Relaxed structures: HgTeSe2

In a sheet of HgTeSe2, one Se atom in 24 was replaced by S, As or Sb. All runs used one cell of 48 atoms, in which the atoms and the in-plane lattice relaxed.

A sheet of HgTeSe2, relaxed in HSE06:
48
Lattice="13.4776 11.9732 0 -13.4776 11.9732 0 0 0 15.6828" pbc="T T F"
Se -1.981 3.991 6.392
Se -8.72 7.982 6.392
Se -1.981 7.982 6.392
Se 4.758 7.982 6.392
Se -8.72 11.973 6.392
Se -1.981 11.973 6.392
Se 4.758 11.973 6.392
Se 11.497 11.973 6.392
Se -8.72 15.964 6.392
Se -1.981 15.964 6.392
Se 4.758 15.964 6.392
Se -1.981 19.955 6.392
Hg 0 0 7.841
Hg 0 3.991 7.841
Te -3.369 5.987 7.841
Te 3.369 5.987 7.841
Hg -6.739 7.982 7.841
Hg 0 7.982 7.841
Hg 6.739 7.982 7.841
Te -10.108 9.978 7.841
Te -3.369 9.978 7.841
Te 3.369 9.978 7.841
Te 10.108 9.978 7.841
Hg -6.739 11.973 7.841
Hg 0 11.973 7.841
Hg 6.739 11.973 7.841
Te -10.108 13.969 7.841
Te -3.369 13.969 7.841
Te 3.369 13.969 7.841
Te 10.108 13.969 7.841
Hg -6.739 15.964 7.841
Hg 0 15.964 7.841
Hg 6.739 15.964 7.841
Te -3.369 17.96 7.841
Te 3.369 17.96 7.841
Hg 0 19.955 7.841
Se 1.981 3.991 9.29
Se -4.758 7.982 9.29
Se 1.981 7.982 9.29
Se 8.72 7.982 9.29
Se -11.497 11.973 9.29
Se -4.758 11.973 9.29
Se 1.981 11.973 9.29
Se 8.72 11.973 9.29
Se -4.758 15.964 9.29
Se 1.981 15.964 9.29
Se 8.72 15.964 9.29
Se 1.981 19.955 9.29

A sheet of HgTeSe2, relaxed in PBEsol:
48
Lattice="13.0545 11.7979 0 -13.0545 11.7979 0 0 0 15.6828" pbc="T T F"
Se -1.921 3.933 6.323
Se -8.448 7.865 6.323
Se -1.921 7.865 6.323
Se 4.607 7.865 6.323
Se -8.448 11.798 6.323
Se -1.921 11.798 6.323
Se 4.607 11.798 6.323
Se 11.134 11.798 6.323
Se -8.448 15.731 6.323
Se -1.921 15.731 6.323
Se 4.607 15.731 6.323
Se -1.921 19.663 6.323
Hg 0 0 7.841
Hg 0 3.933 7.841
Te -3.264 5.899 7.841
Te 3.264 5.899 7.841
Hg -6.527 7.865 7.841
Hg 0 7.865 7.841
Hg 6.527 7.865 7.841
Te -9.791 9.832 7.841
Te -3.264 9.832 7.841
Te 3.264 9.832 7.841
Te 9.791 9.832 7.841
Hg -6.527 11.798 7.841
Hg 0 11.798 7.841
Hg 6.527 11.798 7.841
Te -9.791 13.764 7.841
Te -3.264 13.764 7.841
Te 3.264 13.764 7.841
Te 9.791 13.764 7.841
Hg -6.527 15.731 7.841
Hg 0 15.731 7.841
Hg 6.527 15.731 7.841
Te -3.264 17.697 7.841
Te 3.264 17.697 7.841
Hg 0 19.663 7.841
Se 1.921 3.933 9.36
Se -4.607 7.865 9.36
Se 1.921 7.865 9.36
Se 8.448 7.865 9.36
Se -11.134 11.798 9.36
Se -4.607 11.798 9.36
Se 1.921 11.798 9.36
Se 8.448 11.798 9.36
Se -4.607 15.731 9.36
Se 1.921 15.731 9.36
Se 8.448 15.731 9.36
Se 1.921 19.663 9.36

A sheet of HgTeSe2, relaxed in r2SCAN:
48
Lattice="13.2898 11.9446 0 -13.2898 11.9446 0 0 0 15.6828" pbc="T T F"
Se -1.947 3.982 6.342
Se -8.592 7.963 6.342
Se -1.947 7.963 6.342
Se 4.698 7.963 6.342
Se -8.592 11.945 6.342
Se -1.947 11.945 6.342
Se 4.698 11.945 6.342
Se 11.342 11.945 6.342
Se -8.592 15.926 6.342
Se -1.947 15.926 6.342
Se 4.698 15.926 6.342
Se -1.947 19.908 6.342
Hg 0 0 7.841
Hg 0 3.982 7.841
Te -3.322 5.972 7.841
Te 3.322 5.972 7.841
Hg -6.645 7.963 7.841
Hg 0 7.963 7.841
Hg 6.645 7.963 7.841
Te -9.967 9.954 7.841
Te -3.322 9.954 7.841
Te 3.322 9.954 7.841
Te 9.967 9.954 7.841
Hg -6.645 11.945 7.841
Hg 0 11.945 7.841
Hg 6.645 11.945 7.841
Te -9.967 13.935 7.841
Te -3.322 13.935 7.841
Te 3.322 13.935 7.841
Te 9.967 13.935 7.841
Hg -6.645 15.926 7.841
Hg 0 15.926 7.841
Hg 6.645 15.926 7.841
Te -3.322 17.917 7.841
Te 3.322 17.917 7.841
Hg 0 19.908 7.841
Se 1.947 3.982 9.341
Se -4.698 7.963 9.341
Se 1.947 7.963 9.341
Se 8.592 7.963 9.341
Se -11.342 11.945 9.341
Se -4.698 11.945 9.341
Se 1.947 11.945 9.341
Se 8.592 11.945 9.341
Se -4.698 15.926 9.341
Se 1.947 15.926 9.341
Se 8.592 15.926 9.341
Se 1.947 19.908 9.341

A sheet of HgTeSe2, relaxed in r2SCAN+D3(BJ)-ATM:
48
Lattice="13.0366 11.8872 0 -13.0366 11.8872 0 0 0 15.6828" pbc="T T F"
Se -1.916 3.962 6.307
Se -8.434 7.925 6.307
Se -1.916 7.925 6.307
Se 4.603 7.925 6.307
Se -8.434 11.887 6.307
Se -1.916 11.887 6.307
Se 4.603 11.887 6.307
Se 11.121 11.887 6.307
Se -8.434 15.85 6.307
Se -1.916 15.85 6.307
Se 4.603 15.85 6.307
Se -1.916 19.812 6.307
Hg 0 0 7.841
Hg 0 3.962 7.841
Te -3.259 5.944 7.841
Te 3.259 5.944 7.841
Hg -6.518 7.925 7.841
Hg 0 7.925 7.841
Hg 6.518 7.925 7.841
Te -9.777 9.906 7.841
Te -3.259 9.906 7.841
Te 3.259 9.906 7.841
Te 9.777 9.906 7.841
Hg -6.518 11.887 7.841
Hg 0 11.887 7.841
Hg 6.518 11.887 7.841
Te -9.777 13.868 7.841
Te -3.259 13.868 7.841
Te 3.259 13.868 7.841
Te 9.777 13.868 7.841
Hg -6.518 15.85 7.841
Hg 0 15.85 7.841
Hg 6.518 15.85 7.841
Te -3.259 17.831 7.841
Te 3.259 17.831 7.841
Hg 0 19.812 7.841
Se 1.916 3.962 9.376
Se -4.603 7.925 9.376
Se 1.916 7.925 9.376
Se 8.434 7.925 9.376
Se -11.121 11.887 9.376
Se -4.603 11.887 9.376
Se 1.916 11.887 9.376
Se 8.434 11.887 9.376
Se -4.603 15.85 9.376
Se 1.916 15.85 9.376
Se 8.434 15.85 9.376
Se 1.916 19.812 9.376

A sheet of HgTeSe2, relaxed in HSE12:
48
Lattice="13.4824 11.9437 0 -13.4824 11.9437 0 0 0 15.6828" pbc="T T F"
Se -1.979 3.981 6.4
Se -8.72 7.962 6.4
Se -1.979 7.962 6.4
Se 4.762 7.962 6.4
Se -8.72 11.944 6.4
Se -1.979 11.944 6.4
Se 4.762 11.944 6.4
Se 11.503 11.944 6.4
Se -8.72 15.925 6.4
Se -1.979 15.925 6.4
Se 4.762 15.925 6.4
Se -1.979 19.906 6.4
Hg 0 0 7.841
Hg 0 3.981 7.841
Te -3.371 5.972 7.841
Te 3.371 5.972 7.841
Hg -6.741 7.962 7.841
Hg 0 7.962 7.841
Hg 6.741 7.962 7.841
Te -10.112 9.953 7.841
Te -3.371 9.953 7.841
Te 3.371 9.953 7.841
Te 10.112 9.953 7.841
Hg -6.741 11.944 7.841
Hg 0 11.944 7.841
Hg 6.741 11.944 7.841
Te -10.112 13.934 7.841
Te -3.371 13.934 7.841
Te 3.371 13.934 7.841
Te 10.112 13.934 7.841
Hg -6.741 15.925 7.841
Hg 0 15.925 7.841
Hg 6.741 15.925 7.841
Te -3.371 17.916 7.841
Te 3.371 17.916 7.841
Hg 0 19.906 7.841
Se 1.979 3.981 9.283
Se -4.762 7.962 9.283
Se 1.979 7.962 9.283
Se 8.72 7.962 9.283
Se -11.503 11.944 9.283
Se -4.762 11.944 9.283
Se 1.979 11.944 9.283
Se 8.72 11.944 9.283
Se -4.762 15.925 9.283
Se 1.979 15.925 9.283
Se 8.72 15.925 9.283
Se 1.979 19.906 9.283

S substituting for Se in a sheet of HgTeSe2, 1 in 24, relaxed in HSE06:
48
Lattice="13.46 11.956 0 -13.46 11.956 0 0 0 15.6828" pbc="T T F"
Se -1.979 3.983 6.378
Se -8.705 8.003 6.394
Se -1.981 7.976 6.379
Se 4.755 7.951 6.374
Se -1.994 11.956 6.364
Se 4.768 11.956 6.374
Se 11.515 11.956 6.413
Se -8.705 15.909 6.394
Se -1.981 15.936 6.379
Se 4.755 15.961 6.374
Se -1.979 19.929 6.378
S -8.738 11.956 6.596
Hg -0.001 3.978 7.829
Te -3.365 5.977 7.836
Te 3.375 5.96 7.821
Hg -6.727 7.981 7.843
Hg 0.001 7.969 7.824
Hg 6.731 7.963 7.829
Te -3.374 9.963 7.823
Te 3.368 9.958 7.819
Te 10.102 9.964 7.841
Hg -0.008 11.956 7.807
Hg 6.738 11.956 7.836
Te -3.374 13.949 7.823
Te 10.102 13.948 7.841
Te 3.368 13.954 7.819
Hg -6.727 15.931 7.843
Hg 0.001 15.943 7.824
Hg 6.731 15.949 7.829
Te -3.365 17.935 7.836
Te 3.375 17.952 7.821
Hg -0.001 19.934 7.829
Te -10.085 9.989 7.891
Hg -13.445 11.956 7.891
Hg -6.796 11.956 7.901
Te -10.085 13.923 7.891
Se 1.972 3.97 9.286
Se -4.746 7.968 9.291
Se 1.984 7.966 9.268
Se 8.706 7.971 9.284
Se -4.772 11.956 9.273
Se 1.975 11.956 9.256
Se 8.712 11.956 9.295
Se -4.746 15.944 9.291
Se 1.984 15.946 9.268
Se 8.706 15.941 9.284
Se 1.972 19.942 9.286
Se -11.478 11.956 9.363

S substituting for Se in a sheet of HgTeSe2, 1 in 24, relaxed in PBEsol:
48
Lattice="13.0399 11.78 0 -13.0399 11.78 0 0 0 15.6828" pbc="T T F"
Se -1.921 3.925 6.309
Se 4.606 7.843 6.307
Se -8.435 7.893 6.324
Se -1.92 7.855 6.31
Se -1.933 11.78 6.296
Se 4.615 11.78 6.31
Se 11.153 11.78 6.343
Se -8.435 15.667 6.324
Se -1.92 15.705 6.31
Se 4.606 15.717 6.307
Se -1.921 19.635 6.309
S -8.471 11.78 6.515
Hg -0.002 3.923 7.83
Te -3.258 5.889 7.832
Te 3.266 5.873 7.827
Hg 0.003 7.847 7.824
Hg 6.521 7.847 7.831
Hg -6.516 7.867 7.843
Te -3.268 9.816 7.825
Te 3.264 9.812 7.82
Te 9.786 9.817 7.843
Hg -0.009 11.78 7.811
Hg 6.528 11.78 7.839
Te -3.268 13.744 7.825
Te 3.264 13.748 7.82
Te 9.786 13.743 7.843
Hg -6.516 15.693 7.843
Hg 0.003 15.713 7.824
Hg 6.521 15.713 7.831
Te -3.258 17.671 7.832
Te 3.266 17.687 7.827
Hg -0.002 19.637 7.83
Te -9.769 9.84 7.883
Hg -13.025 11.78 7.886
Hg -6.587 11.78 7.894
Te -9.769 13.72 7.883
Se 1.926 7.841 9.339
Se -4.62 11.78 9.339
Se 1.911 11.78 9.33
Se 1.926 15.719 9.339
Se 1.913 3.919 9.354
Se -4.595 7.852 9.359
Se 8.437 7.853 9.354
Se -11.121 11.78 9.427
Se 8.443 11.78 9.366
Se -4.595 15.708 9.359
Se 8.437 15.707 9.354
Se 1.913 19.641 9.354

S substituting for Se in a sheet of HgTeSe2, 1 in 24, relaxed in r2SCAN:
48
Lattice="13.2774 11.9256 0 -13.2774 11.9256 0 0 0 15.6828" pbc="T T F"
Se -1.947 3.971 6.329
Se 4.698 7.937 6.324
Se -8.581 7.991 6.345
Se -1.948 7.954 6.329
Se -1.961 11.926 6.315
Se 4.707 11.926 6.326
Se -8.581 15.86 6.345
Se -1.948 15.897 6.329
Se 4.698 15.915 6.324
Se -1.947 19.88 6.329
Se 11.363 11.926 6.362
S -8.618 11.926 6.541
Hg -0.001 3.971 7.829
Te 3.327 5.945 7.824
Te -3.32 5.962 7.835
Hg 0.003 7.946 7.823
Hg 6.64 7.943 7.829
Hg -6.635 7.964 7.844
Te -3.326 9.938 7.824
Te 3.324 9.933 7.818
Te 9.965 9.939 7.841
Hg -0.008 11.926 7.809
Hg 6.647 11.926 7.837
Te -3.326 13.913 7.824
Te 3.324 13.918 7.818
Te 9.965 13.913 7.841
Hg -6.635 15.887 7.844
Hg 0.003 15.905 7.823
Hg 6.64 15.908 7.829
Te -3.32 17.889 7.835
Te 3.327 17.906 7.824
Hg -0.001 19.88 7.829
Te -9.949 9.962 7.889
Hg -13.265 11.926 7.89
Hg -6.705 11.926 7.897
Te -9.949 13.889 7.889
Se 1.94 3.967 9.336
Se -4.686 7.947 9.341
Se 1.954 7.941 9.318
Se 8.583 7.948 9.334
Se -4.712 11.926 9.322
Se 1.941 11.926 9.308
Se 8.588 11.926 9.345
Se -4.686 15.904 9.341
Se 1.954 15.91 9.318
Se 8.583 15.903 9.334
Se 1.94 19.884 9.336
Se -11.333 11.926 9.412

S substituting for Se in a sheet of HgTeSe2, 1 in 24, relaxed in r2SCAN+D3(BJ)-ATM:
48
Lattice="13.0327 11.8699 0 -13.0327 11.8699 0 0 0 15.6828" pbc="T T F"
Se -1.916 3.951 6.295
Se -1.917 7.92 6.294
Se 4.609 7.898 6.287
Se -8.428 7.961 6.314
Se -1.931 11.87 6.28
Se 4.617 11.87 6.287
Se 11.149 11.87 6.329
Se -8.428 15.779 6.314
Se -1.917 15.82 6.294
Se 4.609 15.841 6.287
Se -1.916 19.789 6.295
S -8.467 11.87 6.513
Hg -0.003 3.954 7.831
Te -3.261 5.935 7.837
Te 3.264 5.917 7.826
Hg -6.513 7.93 7.846
Hg 0.004 7.911 7.822
Hg 6.518 7.905 7.828
Te -3.263 9.892 7.823
Te 3.266 9.887 7.812
Te 9.782 9.892 7.84
Hg -0.007 11.87 7.806
Hg 6.524 11.87 7.833
Te -3.263 13.848 7.823
Te 9.782 13.848 7.84
Te 3.266 13.853 7.812
Hg -6.513 15.81 7.846
Hg 0.004 15.829 7.822
Hg 6.518 15.835 7.828
Te -3.261 17.805 7.837
Te 3.264 17.823 7.826
Hg -0.003 19.786 7.831
Te -9.768 9.915 7.892
Hg -13.022 11.87 7.892
Hg -6.58 11.87 7.9
Te -9.768 13.825 7.892
Se 1.924 7.904 9.349
Se 1.912 11.87 9.338
Se 1.924 15.836 9.349
Se 1.907 3.954 9.372
Se -4.593 7.909 9.375
Se 8.429 7.91 9.368
Se -11.124 11.87 9.45
Se -4.617 11.87 9.358
Se 8.432 11.87 9.377
Se -4.593 15.831 9.375
Se 8.429 15.83 9.368
Se 1.907 19.785 9.372

S substituting for Se in a sheet of HgTeSe2, 1 in 24, relaxed in HSE12:
48
Lattice="13.4713 11.9256 0 -13.4713 11.9256 0 0 0 15.6828" pbc="T T F"
Se -1.978 3.972 6.385
Se 4.761 7.929 6.382
Se -8.711 7.979 6.403
Se -1.983 7.956 6.386
Se -1.994 11.926 6.373
Se 4.775 11.926 6.381
Se 11.528 11.926 6.421
Se -8.711 15.872 6.403
Se -1.983 15.895 6.386
Se 4.761 15.923 6.382
Se -1.978 19.879 6.385
S -8.742 11.926 6.605
Hg 0 3.968 7.829
Te 3.379 5.945 7.822
Te -3.369 5.961 7.833
Hg 6.737 7.942 7.828
Hg -6.732 7.958 7.844
Hg 0 7.95 7.822
Te -3.376 9.937 7.825
Te 3.369 9.933 7.818
Te 10.112 9.939 7.841
Hg -0.008 11.926 7.807
Hg 6.745 11.926 7.835
Te -3.376 13.914 7.825
Te 3.369 13.918 7.818
Te 10.112 13.912 7.841
Hg -6.732 15.893 7.844
Hg 0 15.901 7.822
Hg 6.737 15.909 7.828
Te -3.369 17.89 7.833
Te 3.379 17.906 7.822
Hg 0 19.884 7.829
Te -10.095 9.963 7.892
Hg -13.455 11.926 7.891
Hg -6.801 11.926 7.902
Te -10.095 13.888 7.892
Se 1.975 11.926 9.247
Se 1.971 3.958 9.28
Se -4.752 7.945 9.283
Se 1.981 7.95 9.26
Se 8.712 7.95 9.275
Se -4.778 11.926 9.268
Se 8.718 11.926 9.287
Se -4.752 15.906 9.283
Se 1.981 15.901 9.26
Se 8.712 15.901 9.275
Se 1.971 19.893 9.28
Se -11.488 11.926 9.355

As substituting for Se in a sheet of HgTeSe2, 1 in 24, spin-polarized, relaxed in HSE06:
48
Lattice="13.5453 12.1465 0 -13.5453 12.1465 0 0 0 15.6828" pbc="T T F"
Se 4.7 12.147 6.121
Se 4.906 8.244 6.337
Se -2.13 12.147 6.33
Se 11.329 12.147 6.313
Se 4.906 16.049 6.337
Se -1.886 8.256 6.437
Se -1.886 16.037 6.437
Se -1.876 3.892 6.514
Se -8.686 8.37 6.463
As -9.008 12.147 6.507
Se -8.686 15.923 6.463
Se -1.876 20.401 6.514
Te 3.504 10.157 7.617
Hg 6.679 12.147 7.596
Te 3.504 14.136 7.617
Te -10.192 10.198 7.745
Hg -0.061 12.147 7.687
Hg 13.369 12.147 7.687
Te -10.192 14.095 7.745
Hg 6.838 8.113 7.827
Te -3.341 10.136 7.79
Te 10.144 10.13 7.804
Hg -6.858 12.147 7.826
Te -3.341 14.157 7.79
Te 10.144 14.163 7.804
Hg 6.838 16.18 7.827
Te -3.411 6.068 7.934
Hg -6.717 8.203 7.91
Hg 0.094 8.226 7.878
Hg -6.717 16.09 7.91
Hg 0.094 16.067 7.878
Te -3.411 18.225 7.934
Hg 0.021 4.092 8.062
Te 3.243 6.102 8.081
Te 3.243 18.191 8.081
Hg 0.021 20.201 8.062
Se 1.923 12.147 9.085
Se 8.556 12.147 9.147
Se -11.795 12.147 9.17
Se -4.829 12.147 9.221
Se -4.694 8.004 9.305
Se 8.818 7.97 9.3
Se 2.124 8.157 9.283
Se 2.124 16.136 9.283
Se -4.694 16.289 9.305
Se 8.818 16.323 9.3
Se 1.948 4.405 9.561
Se 1.948 19.888 9.561

As substituting for Se in a sheet of HgTeSe2, 1 in 24, spin-polarized, relaxed in PBEsol:
48
Lattice="13.0693 11.7712 0 -13.0693 11.7712 0 0 0 15.6828" pbc="T T F"
Se 4.508 11.771 6.097
Se 10.925 11.771 6.116
Se -2.001 11.771 6.216
Se 4.704 7.82 6.344
Se 4.704 15.723 6.344
Se -1.825 3.935 6.442
Se -1.839 7.817 6.387
Se -8.406 7.946 6.411
As -8.657 11.771 6.351
Se -8.406 15.596 6.411
Se -1.839 15.726 6.387
Se -1.825 19.608 6.442
Hg 6.418 11.771 7.627
Hg 12.861 11.771 7.599
Te 3.306 9.8 7.718
Te -9.952 9.869 7.665
Hg -0.05 11.771 7.697
Te -9.952 13.673 7.665
Te 3.306 13.742 7.718
Te -3.254 9.814 7.822
Te 9.75 9.808 7.797
Hg -6.611 11.771 7.788
Te -3.254 13.728 7.822
Te 9.75 13.735 7.797
Te -3.209 5.886 7.918
Hg 6.597 7.831 7.891
Hg -6.492 7.932 7.942
Hg 0.088 7.862 7.896
Hg -6.492 15.611 7.942
Hg 0.088 15.68 7.896
Hg 6.597 15.711 7.891
Te -3.209 17.657 7.918
Hg 0.06 3.951 8.013
Te 3.288 5.851 7.978
Te 3.288 17.691 7.978
Hg 0.06 19.592 8.013
Se -11.419 11.771 9.181
Se 1.884 11.771 9.188
Se 8.292 11.771 9.196
Se -4.611 11.771 9.279
Se -4.548 7.883 9.427
Se 2.038 7.883 9.386
Se 8.511 7.862 9.424
Se -4.548 15.659 9.427
Se 2.038 15.659 9.386
Se 8.511 15.68 9.424
Se 1.948 4.085 9.563
Se 1.948 19.458 9.563

As substituting for Se in a sheet of HgTeSe2, 1 in 24, spin-polarized, relaxed in r2SCAN:
48
Lattice="13.3358 11.945 0 -13.3358 11.945 0 0 0 15.6828" pbc="T T F"
Se 4.61 11.945 6.096
Se -2.063 11.945 6.238
Se 11.15 11.945 6.151
As -8.838 11.945 6.348
Se -1.866 7.953 6.428
Se 4.821 7.993 6.356
Se -8.545 8.099 6.413
Se -8.545 15.791 6.413
Se -1.866 15.937 6.428
Se 4.821 15.897 6.356
Se -1.853 3.98 6.485
Se -1.853 19.91 6.485
Te -10.104 10.021 7.624
Hg 6.561 11.945 7.597
Hg 13.141 11.945 7.578
Te -10.104 13.869 7.624
Te 3.397 9.956 7.682
Hg -0.064 11.945 7.677
Te 3.397 13.934 7.682
Te -3.33 9.958 7.822
Te 9.95 9.952 7.805
Hg -6.756 11.945 7.759
Te -3.33 13.932 7.822
Te 9.95 13.938 7.805
Te -3.28 5.97 7.935
Hg -6.624 8.047 7.942
Hg 0.09 7.996 7.913
Hg 6.729 7.961 7.894
Hg -6.624 15.843 7.942
Hg 0.09 15.894 7.913
Hg 6.729 15.929 7.894
Te -3.28 17.92 7.935
Hg 0.051 4.022 8.047
Te 3.304 5.95 8.034
Te 3.304 17.94 8.034
Hg 0.051 19.868 8.047
Se -11.638 11.945 9.127
Se 1.885 11.945 9.15
Se -4.742 11.945 9.238
Se 8.444 11.945 9.168
Se -4.653 7.985 9.41
Se 2.087 7.995 9.363
Se 8.676 7.961 9.405
Se -4.653 15.905 9.41
Se 2.087 15.895 9.363
Se 8.676 15.929 9.405
Se 1.971 4.204 9.573
Se 1.971 19.686 9.573

As substituting for Se in a sheet of HgTeSe2, 1 in 24, spin-polarized, relaxed in r2SCAN+D3(BJ)-ATM:
48
Lattice="13.0538 11.8751 0 -13.0538 11.8751 0 0 0 15.6828" pbc="T T F"
Se 4.507 11.875 6.048
Se 10.907 11.875 6.12
Se -2.022 11.875 6.203
Se 4.714 7.921 6.309
As -8.671 11.875 6.322
Se 4.714 15.829 6.309
Se -1.827 7.903 6.384
Se -8.383 8.053 6.378
Se -8.383 15.697 6.378
Se -1.827 15.847 6.384
Se -1.805 3.955 6.451
Se -1.805 19.795 6.451
Te -9.922 9.962 7.631
Hg 6.419 11.875 7.592
Hg 12.855 11.875 7.602
Te -9.922 13.788 7.631
Te 3.324 9.893 7.67
Hg -0.055 11.875 7.677
Te 3.324 13.857 7.67
Te -3.259 9.9 7.823
Te 9.74 9.893 7.809
Hg -6.619 11.875 7.767
Te -3.259 13.85 7.823
Te 9.74 13.857 7.809
Te -3.204 5.938 7.927
Hg 6.587 7.898 7.886
Hg -6.493 7.997 7.942
Hg 0.095 7.954 7.905
Hg -6.493 15.753 7.942
Hg 0.095 15.796 7.905
Hg 6.587 15.852 7.886
Te -3.204 17.813 7.927
Te 3.251 5.91 8.034
Te 3.251 17.84 8.034
Hg 0.059 3.99 8.056
Hg 0.059 19.76 8.056
Se -11.404 11.875 9.198
Se 1.867 11.875 9.182
Se 8.258 11.875 9.207
Se -4.637 11.875 9.281
Se -4.551 7.937 9.441
Se 8.497 7.914 9.437
Se 2.058 7.958 9.395
Se -4.551 15.813 9.441
Se 2.058 15.792 9.395
Se 8.497 15.836 9.437
Se 1.945 4.172 9.619
Se 1.945 19.578 9.619

As substituting for Se in a sheet of HgTeSe2, 1 in 24, spin-polarized, relaxed in HSE12:
48
Lattice="13.5017 12.2208 0 -13.5017 12.2208 0 0 0 15.6828" pbc="T T F"
Se 4.698 12.221 6.114
Se 4.915 8.341 6.315
Se -2.153 12.221 6.337
Se 11.301 12.221 6.336
Se 4.915 16.101 6.315
Se -1.869 8.394 6.402
Se -1.869 16.048 6.402
Se -1.854 3.831 6.482
Se -8.647 8.491 6.47
Se -8.647 15.95 6.47
Se -1.854 20.611 6.482
As -9 12.221 6.573
Te 3.517 10.233 7.575
Hg 6.67 12.221 7.6
Te 3.517 14.208 7.575
Hg -0.066 12.221 7.669
Hg 13.331 12.221 7.726
Hg 6.83 8.183 7.815
Te -3.309 10.209 7.769
Te 10.142 10.207 7.784
Te -10.142 10.264 7.799
Te -10.142 14.177 7.799
Te -3.309 14.233 7.769
Te 10.142 14.234 7.784
Hg 6.83 16.259 7.815
Te -3.447 6.101 7.949
Hg -6.688 8.272 7.913
Hg 0.094 8.333 7.852
Hg -6.836 12.221 7.863
Hg 0.094 16.108 7.852
Hg -6.688 16.17 7.913
Te -3.447 18.341 7.949
Hg 0.002 4.113 8.057
Te 3.178 6.161 8.119
Te 3.178 18.28 8.119
Hg 0.002 20.329 8.057
Se 1.908 12.221 9.061
Se -11.766 12.221 9.218
Se -4.829 12.221 9.247
Se 8.523 12.221 9.16
Se -4.669 8.013 9.3
Se 8.8 7.992 9.292
Se 2.109 8.231 9.269
Se 2.109 16.211 9.269
Se -4.669 16.429 9.3
Se 8.8 16.449 9.292
Se 1.897 4.481 9.581
Se 1.897 19.96 9.581

Sb substituting for Se in a sheet of HgTeSe2, 1 in 24, spin-polarized, relaxed in HSE06:
48
Lattice="13.5837 12.1581 0 -13.5837 12.1581 0 0 0 15.6828" pbc="T T F"
Sb -8.963 12.158 6.224
Se 4.702 12.158 6.167
Se 11.317 12.158 6.297
Se -8.729 8.246 6.43
Se 4.901 8.256 6.372
Se -2.082 12.158 6.381
Se -8.729 16.07 6.43
Se 4.901 16.061 6.372
Se -1.887 3.917 6.543
Se -1.89 8.232 6.459
Se -1.89 16.084 6.459
Se -1.887 20.399 6.543
Te -10.239 10.137 7.637
Hg 6.693 12.158 7.622
Hg 13.402 12.158 7.598
Te -10.239 14.18 7.637
Te 3.508 10.17 7.67
Te 3.508 14.146 7.67
Hg 6.847 8.123 7.845
Te -3.337 10.141 7.818
Te 10.157 10.136 7.817
Hg -6.746 12.158 7.755
Hg -0.03 12.158 7.758
Te -3.337 14.175 7.818
Te 10.157 14.18 7.817
Hg 6.847 16.193 7.845
Te -3.411 6.071 7.93
Hg -6.752 8.165 7.873
Hg 0.082 8.23 7.911
Hg 0.082 16.087 7.911
Hg -6.752 16.151 7.873
Te -3.411 18.245 7.93
Hg 0.016 4.107 8.089
Te 3.233 6.135 8.115
Te 3.233 18.181 8.115
Hg 0.016 20.209 8.089
Se -11.786 12.158 9.008
Se 1.954 12.158 9.157
Se 8.588 12.158 9.154
Se -4.731 8.031 9.28
Se 8.838 7.984 9.304
Se 2.105 8.188 9.326
Se -4.774 12.158 9.254
Se 2.105 16.128 9.326
Se -4.731 16.285 9.28
Se 8.838 16.332 9.304
Se 1.944 4.424 9.586
Se 1.944 19.892 9.586

Sb substituting for Se in a sheet of HgTeSe2, 1 in 24, spin-polarized, relaxed in PBEsol:
48
Lattice="13.0846 11.8051 0 -13.0846 11.8051 0 0 0 15.6828" pbc="T T F"
Sb -8.531 11.805 6.119
Se 10.899 11.805 6.099
Se 4.511 11.805 6.174
Se -1.952 11.805 6.3
Se -1.849 3.952 6.432
Se -1.866 7.838 6.385
Se -8.423 7.872 6.384
Se 4.683 7.87 6.368
Se -8.423 15.738 6.384
Se 4.683 15.74 6.368
Se -1.866 15.772 6.385
Se -1.849 19.658 6.432
Hg 12.877 11.805 7.522
Te -9.962 9.845 7.574
Te -9.962 13.765 7.574
Hg 6.436 11.805 7.681
Te 3.296 9.834 7.781
Te 9.754 9.835 7.796
Hg -6.44 11.805 7.782
Hg -0.014 11.805 7.792
Te 3.296 13.776 7.781
Te 9.754 13.775 7.796
Te -3.227 5.902 7.909
Hg -6.512 7.915 7.92
Hg 0.055 7.887 7.903
Hg 6.589 7.869 7.9
Te -3.24 9.844 7.874
Te -3.24 13.767 7.874
Hg -6.512 15.695 7.92
Hg 0.055 15.723 7.903
Hg 6.589 15.741 7.9
Te -3.227 17.708 7.909
Hg 0.046 3.964 7.993
Te 3.267 5.895 7.982
Te 3.267 17.715 7.982
Hg 0.046 19.646 7.993
Se -11.39 11.805 9.049
Se 8.332 11.805 9.222
Se 1.917 11.805 9.284
Se -4.577 7.901 9.42
Se 1.992 7.913 9.408
Se 8.515 7.89 9.419
Se -4.518 11.805 9.391
Se -4.577 15.709 9.42
Se 1.992 15.697 9.408
Se 8.515 15.72 9.419
Se 1.938 4.095 9.538
Se 1.938 19.515 9.538
